Relaxed structures from a DFT study of interstitial Mn in SiC (F-43m)

They can include metastable forms and reference structures, such as a clean host or a free molecule. Learned potentials proposed many of the starting structures, and made any amorphous part.

A periodic cell (C36MnSi36, charge +2, net moment 5 μB), relaxed in HSE06:
73
Lattice="0 -4.3567 8.7134 8.7134 0 4.3567 -4.3567 8.7134 0" pbc="T T T"
C 1.095 1.076 1.069
C -1.091 3.244 1.075
Si 2.176 0 2.174
Si 0.012 2.162 2.151
Si -2.17 4.34 2.161
Si 0.018 6.522 2.175
C 1.09 -1.101 3.244
C -1.072 1.05 3.217
C 1.087 3.244 3.247
C -1.088 5.433 3.243
C 3.27 1.07 3.25
C 3.237 5.411 3.27
C 1.096 7.611 3.255
Si 0.005 -0.022 4.332
Si 4.357 -0.017 4.338
Si 2.193 2.163 4.322
Si 4.351 4.336 4.344
Si 0.029 4.368 4.31
Si -2.169 6.537 4.323
Si 8.687 0.011 4.367
Si 6.532 2.146 4.355
Si 2.167 6.525 4.352
C 3.275 -1.112 5.424
C 1.119 1.051 5.407
C 5.444 1.063 5.432
C 3.263 3.25 5.421
C -1.053 3.284 5.387
C 1.092 5.428 5.431
C -3.279 5.457 5.405
C 3.268 7.601 5.427
C 5.428 5.417 5.453
Si 0.001 -2.196 6.524
Si 2.194 -0.035 6.513
Si 6.529 -0.034 6.504
Mn -2.178 2.157 6.516
Si 0.168 2.16 6.513
Si 4.341 2.152 6.497
Si 2.195 4.352 6.51
Si -2.172 4.508 6.514
Si 0.017 6.529 6.508
Si 4.346 6.526 6.533
C 1.094 -1.111 7.605
C 5.451 -1.109 7.604
C -1.051 1.033 7.644
C 3.263 1.069 7.601
C -3.303 3.29 7.641
C 1.118 3.269 7.618
C 5.424 3.26 7.576
C 3.271 5.426 7.605
C -1.068 5.461 7.622
Si 6.534 2.156 8.527
Si 2.179 -2.186 8.707
Si 6.529 -2.213 8.681
Si 0.029 -0.045 8.724
Si 4.329 -0.048 8.667
Si 2.179 2.152 8.695
Si 0.005 4.345 8.697
Si 4.354 4.344 8.69
Si -2.175 2.168 8.863
C 5.406 1.033 9.748
C 5.44 -3.282 9.782
C 3.264 -1.105 9.79
C 7.637 -1.135 9.764
C 1.093 1.073 9.79
C -1.068 3.272 9.816
C 3.24 3.271 9.771
Si 4.341 -2.211 10.869
Si 6.53 -0.187 10.874
Si 2.168 -0.029 10.874
Si 4.19 2.163 10.878
Si 2.161 4.357 10.88
C 7.621 -3.28 11.963
C 5.425 -1.139 11.983

A periodic cell (C36MnSi36, charge +1), relaxed in HSE06:
73
Lattice="0 -4.3567 8.7134 8.7134 0 4.3567 -4.3567 8.7134 0" pbc="T T T"
Si 0.001 0.002 0
C 1.091 1.085 1.088
C -1.089 3.265 1.085
Si -2.173 4.378 2.148
Si 2.199 -0.003 2.151
Si 0.006 2.181 2.177
Si 0.008 6.534 2.175
C 1.145 -1.147 3.211
C -1.09 1.084 3.265
C 3.255 1.075 3.269
C 1.091 3.264 3.259
C -1.078 5.433 3.258
C 3.265 5.446 3.264
C 1.088 7.624 3.265
Si 0.106 -0.11 4.249
Si 2.167 2.178 4.345
Si 0.012 4.349 4.346
Si 4.354 -0.008 4.356
Si 6.538 2.151 4.382
Si 4.328 4.359 4.369
Si -2.151 6.508 4.358
Si 2.175 6.538 4.352
C 3.266 -1.095 5.444
Mn -1.089 1.089 5.445
C 1.089 1.084 5.446
C -1.087 3.266 5.443
C 3.243 3.268 5.443
C -3.266 5.446 5.444
C 1.088 5.447 5.442
C 5.445 5.447 5.419
C 3.266 7.625 5.443
C 5.438 1.077 5.455
Si 0.007 -2.177 6.544
Si 2.177 -0.01 6.54
Si 6.526 -0.013 6.54
Si 4.327 2.172 6.511
Si -2.182 4.355 6.54
Si 2.193 4.386 6.532
Si -0.002 6.532 6.534
Si 4.355 6.521 6.505
Si 0.11 2.283 6.641
C 1.093 -1.094 7.626
C 5.44 -1.094 7.624
C -1.084 1.088 7.622
C 3.265 1.088 7.624
C -3.267 3.272 7.625
C 5.389 3.323 7.565
C -1.087 5.444 7.624
C 3.267 5.468 7.622
C 1.145 3.323 7.678
Si 6.426 2.285 8.604
Si 2.18 -2.18 8.713
Si 6.524 -2.168 8.712
Si 0.011 -0.007 8.71
Si 4.357 -0.008 8.708
Si -2.178 2.189 8.7
Si 2.205 2.176 8.739
Si 0.003 4.382 8.733
Si 4.335 4.385 8.717
C 5.448 -3.258 9.815
C 3.269 -1.092 9.803
C 7.625 -1.09 9.805
C 1.093 1.088 9.799
C 5.444 1.088 9.801
C -1.076 3.264 9.789
C 3.278 3.274 9.812
Si 4.331 -2.199 10.893
Si 2.18 0 10.888
Si 4.364 2.186 10.901
Si 2.179 4.359 10.898
Si 6.429 -0.108 10.998
C 7.624 -3.267 11.983
C 5.391 -1.146 12.037

A periodic cell (C36MnSi36, charge +5, net moment 2 μB), relaxed in HSE06:
73
Lattice="0 -4.3567 8.7134 8.7134 0 4.3567 -4.3567 8.7134 0" pbc="T T T"
C 1.11 1.066 1.051
C -1.102 3.255 1.055
Si 0.013 2.159 2.131
Si 2.178 0.002 2.188
Si -2.173 4.337 2.161
Si 2.156 4.328 2.159
Si 0.017 6.522 2.189
C 1.09 -1.099 3.244
C -1.063 1.051 3.209
C 3.271 1.071 3.251
C 1.075 3.236 3.253
C -1.103 5.422 3.257
C 3.23 5.408 3.274
C 1.09 7.605 3.261
Si 0.014 -0.025 4.328
Si 4.357 -0.017 4.339
Si 2.209 2.165 4.319
Si 4.346 4.327 4.345
Si 0.043 4.383 4.293
Si -2.169 6.548 4.327
Si 8.664 0.024 4.381
Si 6.533 2.129 4.352
Si 2.152 6.522 4.355
C 3.277 -1.107 5.428
C 1.128 1.054 5.405
C 5.448 1.063 5.428
C 3.264 3.25 5.422
C 1.076 5.414 5.45
C -3.277 5.459 5.405
C 3.283 7.59 5.421
C -1.122 3.228 5.456
C 5.422 5.412 5.454
Si 0.004 -2.196 6.524
Si 2.211 -0.03 6.512
Si 6.529 -0.033 6.49
Mn -2.161 2.141 6.531
Si 0.231 2.178 6.498
Si 4.346 2.152 6.486
Si 2.209 4.353 6.512
Si -2.171 4.557 6.519
Si 0.015 6.541 6.509
Si 4.346 6.522 6.548
C 1.088 -1.088 7.591
C 5.465 -1.097 7.614
C -1.114 1.085 7.582
C 3.277 1.087 7.616
C -3.232 3.23 7.574
C 1.118 3.276 7.623
C 5.423 3.263 7.576
C 3.271 5.425 7.611
C -1.065 5.471 7.63
Si 6.53 2.147 8.473
Si 4.311 -0.066 8.643
Si 2.177 -2.173 8.705
Si 6.528 -2.226 8.681
Si 0.044 -0.06 8.738
Si 2.179 2.158 8.7
Si 0.007 4.349 8.707
Si 4.354 4.346 8.69
Si -2.193 2.182 8.925
C 5.44 -3.283 9.783
C 3.27 -1.09 9.797
C 7.642 -1.136 9.758
C 1.074 1.083 9.781
C 5.464 1.103 9.804
C -1.07 3.273 9.822
C 3.241 3.276 9.773
Si 4.337 -2.224 10.867
Si 6.519 -0.251 10.86
Si 4.138 2.157 10.876
Si 2.146 4.348 10.881
C 7.633 -3.296 11.946
C 5.424 -1.146 11.982

A periodic cell (C36MnSi36, charge +4, net moment 3 μB), relaxed in HSE06:
73
Lattice="0 -4.3567 8.7134 8.7134 0 4.3567 -4.3567 8.7134 0" pbc="T T T"
C 1.104 1.066 1.054
C -1.098 3.253 1.059
Si 0.015 2.16 2.135
Si 2.178 0 2.182
Si -2.169 4.34 2.16
Si 0.014 6.52 2.191
C 1.09 -1.099 3.245
C -1.065 1.051 3.21
C 1.086 3.236 3.241
C 3.271 1.071 3.252
C -1.097 5.421 3.258
C 3.228 5.409 3.269
C 1.092 7.607 3.258
Si 0.012 -0.024 4.331
Si 4.357 -0.018 4.339
Si 2.203 2.166 4.32
Si 4.349 4.333 4.342
Si 0.042 4.356 4.301
Si -2.17 6.543 4.327
Si 8.673 -0.004 4.378
Si 6.537 2.133 4.352
Si 2.154 6.521 4.356
C 3.276 -1.108 5.428
C 1.126 1.055 5.405
C 5.447 1.064 5.428
C -1.083 3.253 5.423
C 3.265 3.254 5.419
C 1.078 5.419 5.444
C -3.28 5.458 5.404
C 3.266 7.59 5.429
C 5.423 5.417 5.452
Si 0.002 -2.2 6.526
Si 2.206 -0.032 6.514
Si 6.528 -0.035 6.495
Si 0.209 2.148 6.528
Mn -2.179 2.157 6.513
Si 4.346 2.156 6.484
Si 2.201 4.352 6.51
Si -2.175 4.532 6.517
Si 0.014 6.536 6.51
Si 4.345 6.525 6.542
C 1.087 -1.095 7.596
C 5.461 -1.098 7.615
C -1.077 1.097 7.613
C 3.276 1.086 7.609
C -3.265 3.256 7.609
C 1.117 3.278 7.62
C 5.424 3.266 7.573
C 3.27 5.426 7.607
C -1.069 5.469 7.627
Si 6.521 2.142 8.484
Si 2.175 -2.179 8.706
Si 6.529 -2.221 8.683
Si 0.04 -0.054 8.735
Si 4.316 -0.059 8.651
Si 2.178 2.158 8.695
Si 0.006 4.35 8.705
Si 4.351 4.347 8.688
Si -2.163 2.155 8.903
C 5.441 -3.28 9.785
C 3.271 -1.093 9.795
C 7.638 -1.13 9.766
C 1.079 1.086 9.782
C 5.437 1.096 9.776
C -1.07 3.273 9.821
C 3.238 3.276 9.772
Si 4.34 -2.219 10.868
Si 6.532 -0.218 10.874
Si 2.157 -0.032 10.869
Si 4.148 2.15 10.865
Si 2.151 4.351 10.882
C 7.631 -3.296 11.955
C 5.43 -1.138 11.98

A periodic cell (C36MnSi36, charge +3, net moment 4 μB), relaxed in DD-RSH-CAM:
73
Lattice="0 -4.3567 8.7134 8.7134 0 4.3567 -4.3567 8.7134 0" pbc="T T T"
C 1.098 1.077 1.07
C -1.093 3.244 1.075
Si 2.175 -0.001 2.177
Si 0.014 2.161 2.151
Si -2.168 4.342 2.157
Si 0.016 6.523 2.177
C 1.09 -1.099 3.245
C -1.069 1.051 3.217
C 1.088 3.246 3.246
C -1.091 5.436 3.243
C 3.268 1.071 3.253
C 3.231 5.416 3.269
C 1.093 7.612 3.255
Si 0.008 -0.024 4.334
Si 4.356 -0.019 4.339
Si 2.196 2.165 4.323
Si 4.35 4.337 4.343
Si 0.032 4.372 4.305
Si -2.171 6.537 4.323
Si 8.68 0.013 4.369
Si 6.532 2.141 4.359
Si 2.163 6.53 4.353
C 3.275 -1.111 5.426
C 1.124 1.055 5.408
C 5.443 1.063 5.433
C -1.052 3.303 5.405
C 3.264 3.254 5.42
C 1.093 5.431 5.434
C -3.276 5.459 5.406
C 3.268 7.603 5.43
C 5.426 5.42 5.452
Si 0.004 -2.203 6.526
Si 2.197 -0.038 6.514
Si 6.527 -0.035 6.502
Mn -2.183 2.14 6.509
Si 0.181 2.157 6.52
Si 4.343 2.154 6.492
Si 2.198 4.353 6.508
Si -2.17 4.511 6.516
Si 0.015 6.527 6.506
Si 4.345 6.527 6.535
C 1.098 -1.111 7.603
C 5.456 -1.109 7.606
C -1.048 1.048 7.645
C 3.27 1.076 7.606
C -3.284 3.308 7.64
C 1.123 3.275 7.619
C 5.425 3.268 7.572
C 3.273 5.425 7.606
C -1.064 5.466 7.625
Si 6.523 2.148 8.505
Si 2.178 -2.192 8.707
Si 6.529 -2.222 8.679
Si 0.032 -0.064 8.726
Si 4.319 -0.068 8.656
Si 2.178 2.153 8.694
Si 0.005 4.345 8.699
Si 4.357 4.346 8.692
Si -2.169 2.165 8.873
C 5.441 -3.28 9.783
C 3.264 -1.104 9.793
C 7.64 -1.138 9.764
C 5.411 1.041 9.752
C 1.085 1.077 9.782
C -1.069 3.277 9.82
C 3.236 3.278 9.771
Si 4.337 -2.219 10.869
Si 6.525 -0.221 10.869
Si 2.163 -0.031 10.871
Si 4.168 2.157 10.867
Si 2.157 4.356 10.883
C 7.618 -3.278 11.962
C 5.423 -1.141 11.984

A periodic cell (C36MnSi36, charge +2, net moment 5 μB), relaxed in DD-RSH-CAM:
73
Lattice="0 -4.3567 8.7134 8.7134 0 4.3567 -4.3567 8.7134 0" pbc="T T T"
C 1.095 1.076 1.07
C -1.091 3.244 1.076
Si 2.176 0.001 2.175
Si 0.013 2.162 2.151
Si -2.169 4.341 2.161
Si 0.02 6.522 2.176
C 1.09 -1.101 3.243
C -1.071 1.047 3.214
C 1.088 3.244 3.247
C -1.087 5.434 3.242
C 3.27 1.07 3.251
C 3.234 5.409 3.272
C 1.096 7.612 3.255
Si 0.006 -0.023 4.331
Si 4.357 -0.017 4.338
Si 2.194 2.163 4.321
Si 4.351 4.335 4.344
Si 0.032 4.371 4.307
Si -2.169 6.538 4.322
Si 8.684 0.014 4.371
Si 6.532 2.146 4.357
Si 2.166 6.526 4.353
C 3.276 -1.112 5.424
C 1.123 1.049 5.405
C 5.443 1.063 5.432
C 3.262 3.249 5.421
C -1.047 3.29 5.381
C 1.093 5.429 5.431
C -3.28 5.46 5.402
C 3.267 7.601 5.428
C 5.426 5.415 5.456
Si 0.001 -2.196 6.525
Si 2.194 -0.036 6.513
Si 6.528 -0.034 6.504
Mn -2.178 2.158 6.516
Si 0.179 2.16 6.512
Si 4.34 2.151 6.496
Si 2.196 4.353 6.509
Si -2.172 4.518 6.514
Si 0.017 6.529 6.507
Si 4.345 6.526 6.533
C 1.095 -1.112 7.605
C 5.451 -1.111 7.603
C -1.046 1.027 7.649
C 3.262 1.069 7.6
C -3.308 3.296 7.646
C 1.121 3.271 7.62
C 5.421 3.262 7.573
C 3.27 5.426 7.605
C -1.066 5.464 7.624
Si 6.534 2.156 8.517
Si 2.179 -2.186 8.708
Si 6.528 -2.214 8.68
Si 4.326 -0.052 8.664
Si 0.032 -0.048 8.727
Si 2.18 2.151 8.695
Si 0.005 4.346 8.698
Si 4.354 4.344 8.69
Si -2.175 2.168 8.873
C 5.4 1.027 9.743
C 5.44 -3.281 9.782
C 3.263 -1.107 9.79
C 7.638 -1.138 9.762
C 1.095 1.072 9.791
C -1.066 3.274 9.819
C 3.237 3.274 9.769
Si 4.341 -2.211 10.869
Si 6.53 -0.197 10.874
Si 2.168 -0.03 10.874
Si 4.18 2.164 10.878
Si 2.161 4.358 10.88
C 7.619 -3.279 11.964
C 5.422 -1.142 11.985

A periodic cell (C36MnSi36, charge +1), relaxed in DD-RSH-CAM:
73
Lattice="0 -4.3567 8.7134 8.7134 0 4.3567 -4.3567 8.7134 0" pbc="T T T"
Si 0.001 0.001 0
C 1.091 1.085 1.087
C -1.09 3.265 1.085
Si -2.173 4.378 2.148
Si 2.199 -0.002 2.151
Si 0.005 2.181 2.176
Si 0.008 6.534 2.175
C 1.145 -1.148 3.21
C -1.09 1.085 3.263
C 3.255 1.075 3.269
C 1.091 3.264 3.259
C -1.078 5.433 3.258
C 3.265 5.446 3.264
C 1.088 7.624 3.265
Si 0.107 -0.109 4.249
Si 2.168 2.178 4.345
Si 0.012 4.349 4.347
Si 4.354 -0.008 4.356
Si 6.538 2.151 4.381
Si 4.328 4.359 4.369
Si -2.151 6.508 4.358
Si 2.175 6.537 4.353
C 3.266 -1.095 5.444
Mn -1.089 1.089 5.444
C 1.09 1.085 5.446
C -1.087 3.268 5.444
C 3.243 3.268 5.443
C -3.266 5.446 5.444
C 1.088 5.447 5.442
C 5.445 5.446 5.419
C 3.266 7.625 5.443
C 5.438 1.077 5.455
Si 0.006 -2.178 6.543
Si 2.177 -0.01 6.54
Si 6.527 -0.012 6.54
Si 4.328 2.173 6.512
Si -2.181 4.356 6.54
Si 2.193 4.386 6.532
Si -0.001 6.533 6.534
Si 4.355 6.521 6.505
Si 0.11 2.283 6.641
C 1.093 -1.094 7.626
C 5.44 -1.094 7.624
C -1.084 1.088 7.623
C 3.265 1.089 7.624
C -3.266 3.271 7.624
C 5.389 3.324 7.565
C -1.087 5.444 7.624
C 3.267 5.468 7.621
C 1.146 3.323 7.678
Si 6.427 2.285 8.604
Si 2.18 -2.18 8.713
Si 6.525 -2.169 8.712
Si 0.01 -0.006 8.71
Si 4.356 -0.007 8.709
Si -2.178 2.189 8.701
Si 2.205 2.176 8.739
Si 0.003 4.382 8.733
Si 4.335 4.385 8.717
C 5.448 -3.259 9.815
C 3.268 -1.092 9.803
C 7.624 -1.091 9.805
C 1.093 1.088 9.799
C 5.443 1.088 9.802
C -1.076 3.264 9.79
C 3.278 3.274 9.812
Si 4.331 -2.2 10.893
Si 2.18 -0.001 10.889
Si 4.363 2.186 10.901
Si 2.179 4.358 10.898
Si 6.429 -0.108 10.998
C 7.624 -3.267 11.983
C 5.39 -1.146 12.037

A periodic cell (C36MnSi36, charge +5, net moment 2 μB), relaxed in DD-RSH-CAM:
73
Lattice="0 -4.3567 8.7134 8.7134 0 4.3567 -4.3567 8.7134 0" pbc="T T T"
C 1.109 1.071 1.056
C -1.093 3.251 1.064
Si 0.015 2.153 2.141
Si 2.181 -0.002 2.185
Si -2.172 4.337 2.159
Si 0.023 6.521 2.186
C 1.092 -1.097 3.242
C -1.067 1.052 3.211
C 3.269 1.075 3.251
C 1.08 3.24 3.252
C -1.101 5.429 3.253
C 3.235 5.41 3.273
C 1.094 7.61 3.261
Si 0.011 -0.03 4.328
Si 4.356 -0.018 4.337
Si 2.205 2.161 4.322
Si 4.349 4.327 4.346
Si 0.045 4.386 4.287
Si -2.171 6.544 4.327
Si 2.156 6.515 4.349
Si 8.663 0.022 4.389
Si 6.529 2.137 4.356
C 3.277 -1.105 5.427
C 1.125 1.053 5.401
C 5.446 1.064 5.431
C -1.093 3.247 5.425
C 3.261 3.254 5.42
C 1.079 5.421 5.448
C -3.281 5.46 5.402
C 3.275 7.591 5.423
C 5.423 5.415 5.456
Si -0.001 -2.197 6.522
Si 2.198 -0.037 6.51
Si 6.526 -0.035 6.495
Mn -2.161 2.146 6.527
Si 0.22 2.176 6.5
Si 4.341 2.154 6.487
Si 2.203 4.348 6.514
Si -2.174 4.547 6.516
Si 0.01 6.533 6.508
Si 4.346 6.521 6.545
C 1.087 -1.097 7.597
C 5.46 -1.101 7.608
C -1.077 1.049 7.623
C 3.268 1.08 7.599
C -3.255 3.249 7.606
C 1.117 3.276 7.626
C 5.42 3.267 7.573
C 3.27 5.429 7.606
C -1.068 5.471 7.629
Si 6.524 2.148 8.48
Si 4.309 -0.061 8.639
Si 2.18 -2.179 8.707
Si 6.527 -2.226 8.681
Si 0.049 -0.052 8.745
Si 2.183 2.153 8.693
Si 0.008 4.349 8.706
Si 4.347 4.343 8.689
Si -2.186 2.182 8.917
C 5.44 -3.28 9.784
C 3.271 -1.093 9.796
C 7.638 -1.135 9.756
C 1.09 1.086 9.791
C 5.431 1.07 9.766
C -1.064 3.277 9.824
C 3.236 3.275 9.772
Si 4.34 -2.223 10.868
Si 6.524 -0.229 10.865
Si 2.165 -0.03 10.874
Si 4.15 2.158 10.872
Si 2.152 4.352 10.88
C 7.631 -3.289 11.956
C 5.423 -1.143 11.981

A periodic cell (C36MnSi36, charge +4, net moment 3 μB), relaxed in DD-RSH-CAM:
73
Lattice="0 -4.3567 8.7134 8.7134 0 4.3567 -4.3567 8.7134 0" pbc="T T T"
C 1.101 1.068 1.06
C -1.094 3.253 1.064
Si 0.016 2.158 2.143
Si 2.179 -0.002 2.183
Si -2.167 4.34 2.161
Si 0.02 6.521 2.189
C 1.088 -1.097 3.246
C -1.07 1.052 3.211
C 1.092 3.24 3.238
C 3.271 1.073 3.251
C -1.094 5.428 3.253
C 3.231 5.413 3.27
C 1.095 7.611 3.26
Si 0.007 -0.025 4.334
Si 4.356 -0.019 4.339
Si 2.202 2.165 4.32
Si 4.353 4.335 4.341
Si 0.047 4.36 4.296
Si -2.171 6.539 4.326
Si 8.667 0 4.383
Si 6.535 2.137 4.356
Si 2.159 6.524 4.354
C 3.275 -1.109 5.426
C 1.125 1.057 5.403
C 5.445 1.065 5.429
C -1.062 3.267 5.401
C 3.265 3.257 5.416
C 1.084 5.424 5.44
C -3.28 5.457 5.405
C 3.263 7.594 5.435
C 5.425 5.42 5.455
Si 0.002 -2.203 6.527
Si 2.199 -0.037 6.51
Si 6.523 -0.036 6.498
Mn -2.179 2.16 6.513
Si 0.205 2.151 6.526
Si 4.342 2.156 6.484
Si 2.201 4.352 6.508
Si -2.176 4.518 6.516
Si 0.011 6.529 6.506
Si 4.344 6.524 6.542
C 1.089 -1.1 7.599
C 5.455 -1.101 7.613
C -1.058 1.078 7.632
C 3.266 1.085 7.599
C -3.285 3.268 7.631
C 1.12 3.279 7.62
C 5.421 3.267 7.569
C 3.269 5.426 7.607
C -1.069 5.465 7.625
Si 6.519 2.146 8.488
Si 4.306 -0.059 8.642
Si 2.175 -2.188 8.706
Si 6.527 -2.222 8.682
Si 0.05 -0.054 8.743
Si 2.179 2.157 8.693
Si 0.007 4.346 8.703
Si 4.351 4.345 8.688
Si -2.161 2.157 8.899
C 5.44 -3.28 9.784
C 3.271 -1.097 9.791
C 7.637 -1.134 9.766
C 1.09 1.087 9.789
C 5.418 1.076 9.758
C -1.068 3.276 9.824
C 3.235 3.278 9.77
Si 4.341 -2.219 10.868
Si 6.532 -0.213 10.875
Si 2.167 -0.034 10.87
Si 4.152 2.154 10.864
Si 2.153 4.353 10.881
C 7.626 -3.29 11.959
C 5.429 -1.139 11.981
